Relaxed structures: In2PSb

In In2PSb, every P atom was replaced by N or As. Each began in the structure of In2PSb, and the atoms and the lattice relaxed within its symmetry.

In2NSb (P-4m2), relaxed in PBE (VASP):
{"group": "P-4m2", "cell": {"a": 3.931, "c": 6.415}, "sites": [["In", "2g", 0, 0.5, 0.1737], ["N", "1a", 0, 0, 0], ["Sb", "1c", 0.5, 0.5, 0.5]]}
